Relaxed structures: AlB5N6

Films of AlB5N6 with (100) faces were cut to different thicknesses. Each has the bulk's composition, and bare surfaces. Indices refer to the conventional cell of the ordered crystal (C2). On the cubic axes of the simpler crystal in which B and Al aren't told apart, (100) is of the type {110}. The in-plane lattice was held at the bulk's, and all atoms relaxed.

AlB5N6 (C2), relaxed in HSE06:
{"group": "C2", "cell": {"a": 8.314, "b": 3.742, "c": 5.281, "beta": 108.11}, "sites": [["Al", "2a", 0, 0.995, 0], ["B", "2b", 0, 0.0145, 0.5], ["B", "4c", 0.1663, 0.4934, 0.8272], ["B", "4c", 0.1711, 0.5004, 0.3419], ["N", "4c", 0.0034, 0.2786, 0.2729], ["N", "4c", 0.1682, 0.7559, 0.581], ["N", "4c", 0.1844, 0.7168, 0.0947]]}

The (100) surface of AlB5N6 (C2), 4.0 Å film, relaxed in HSE06:
12
Lattice="3.742 0 0 0 5.2805 0 0 0 15.9279" pbc="T T F"
N 0.637 3.99 6.513
N 0.896 1.349 6.646
B 0.157 0.069 6.824
B 0.157 2.63 6.824
N 2.843 0.156 7.964
B 1.901 1.349 7.964
N 2.843 2.543 7.964
Al 1.818 3.99 7.964
B 0.157 0.069 9.103
B 0.157 2.63 9.103
N 0.896 1.349 9.282
N 0.637 3.99 9.415

The (100) surface of AlB5N6 (C2), 4.0 Å film, relaxed in PBEsol:
12
Lattice="3.7524 0 0 0 5.2942 0 0 0 15.9279" pbc="T T F"
N 0.637 4 6.504
N 0.901 1.353 6.642
B 0.158 0.069 6.821
B 0.158 2.637 6.821
N 2.85 0.158 7.964
B 1.905 1.353 7.964
N 2.85 2.548 7.964
Al 1.819 4 7.964
B 0.158 0.069 9.107
B 0.158 2.637 9.107
N 0.901 1.353 9.286
N 0.637 4 9.424

The (100) surface of AlB5N6 (C2), 4.0 Å film, relaxed in r2SCAN:
12
Lattice="3.7557 0 0 0 5.3041 0 0 0 15.9279" pbc="T T F"
N 0.642 4.007 6.512
N 0.894 1.355 6.639
B 0.158 0.068 6.817
B 0.158 2.642 6.817
N 2.851 0.155 7.964
B 1.915 1.355 7.964
N 2.851 2.556 7.964
Al 1.825 4.007 7.964
B 0.158 0.068 9.111
B 0.158 2.642 9.111
N 0.894 1.355 9.289
N 0.642 4.007 9.416

The (100) surface of AlB5N6 (C2), 7.9 Å film, relaxed in HSE06:
24
Lattice="3.742 0 0 0 5.2805 0 0 0 19.8891" pbc="T T F"
N 0.604 4 6.509
N 0.926 1.357 6.714
B 0.159 0.088 6.892
B 0.162 2.628 6.886
Al 1.85 3.999 7.822
N 2.868 0.162 7.979
B 1.915 1.359 7.967
N 2.872 2.556 7.967
B 3.739 0.066 9.332
N 0.939 1.351 9.323
B 3.718 2.661 9.332
N 0.828 4.01 9.379
N 2.699 2.678 10.51
N 2.81 0.057 10.566
B 1.868 1.342 10.557
B 1.847 4.027 10.557
B 0.044 0.049 11.922
N 0.997 1.246 11.91
N 1.001 4.132 11.922
Al 3.721 2.69 12.067
B 2.03 1.32 12.997
B 2.033 4.06 13.003
N 2.797 0.05 13.175
N 2.475 2.688 13.38

The (100) surface of AlB5N6 (C2), 7.9 Å film, relaxed in PBEsol:
24
Lattice="3.7524 0 0 0 5.2942 0 0 0 19.8891" pbc="T T F"
N 0.603 4.011 6.497
N 0.933 1.361 6.709
B 0.161 0.088 6.886
B 0.164 2.635 6.88
Al 1.854 4.009 7.815
N 2.876 0.164 7.976
B 1.921 1.362 7.963
N 2.88 2.561 7.964
B 3.749 0.066 9.33
N 0.941 1.355 9.322
B 3.729 2.668 9.331
N 0.828 4.02 9.379
N 2.704 2.685 10.51
N 2.817 0.057 10.567
B 1.873 1.346 10.559
B 1.853 4.037 10.558
B 0.045 0.049 11.926
N 1 1.248 11.913
N 1.004 4.145 11.925
Al 3.73 2.697 12.074
B 2.037 1.323 13.003
B 2.04 4.071 13.009
N 2.809 0.051 13.18
N 2.479 2.695 13.392

The (100) surface of AlB5N6 (C2), 7.9 Å film, relaxed in r2SCAN:
24
Lattice="3.7557 0 0 0 5.3041 0 0 0 19.8891" pbc="T T F"
N 0.611 4.018 6.502
N 0.927 1.364 6.704
B 0.16 0.088 6.88
B 0.163 2.642 6.874
Al 1.857 4.017 7.816
N 2.876 0.161 7.968
B 1.928 1.365 7.951
N 2.88 2.57 7.957
B 3.752 0.066 9.332
N 0.94 1.357 9.323
B 3.73 2.673 9.331
N 0.832 4.028 9.376
N 2.71 2.69 10.513
N 2.818 0.057 10.566
B 1.874 1.348 10.557
B 1.852 4.045 10.558
B 0.05 0.049 11.938
N 0.999 1.253 11.921
N 1.002 4.148 11.932
Al 3.735 2.701 12.073
B 2.038 1.326 13.009
B 2.041 4.076 13.015
N 2.805 0.05 13.185
N 2.489 2.7 13.387

The (100) surface of AlB5N6 (C2), 11.9 Å film, relaxed in HSE06:
36
Lattice="3.742 0 0 0 5.2805 0 0 0 23.8502" pbc="T T F"
N 0.606 4.009 6.515
N 0.929 1.36 6.724
B 0.158 0.093 6.905
B 0.166 2.633 6.885
Al 1.849 4.001 7.834
N 2.871 0.161 7.998
B 1.917 1.358 7.979
N 2.873 2.558 7.96
B 0.004 0.07 9.346
N 0.94 1.351 9.333
B 3.715 2.664 9.316
N 0.828 4.018 9.388
N 2.68 2.683 10.475
N 2.824 0.065 10.595
B 1.866 1.34 10.586
B 1.846 4.044 10.587
B 0.053 0.058 11.925
N 1.041 1.265 11.916
Al 3.724 2.699 11.925
N 1.041 4.132 11.934
N 2.824 0.052 13.256
B 1.846 1.354 13.263
B 1.866 4.058 13.264
N 2.68 2.714 13.375
B 0.004 0.047 14.504
N 0.828 1.38 14.462
B 3.715 2.733 14.535
N 0.94 4.047 14.517
N 2.873 2.84 15.89
B 1.917 4.04 15.871
N 2.871 5.236 15.852
Al 1.849 1.396 16.016
B 0.158 0.024 16.946
B 0.166 2.765 16.965
N 0.929 4.038 17.126
N 0.606 1.389 17.335
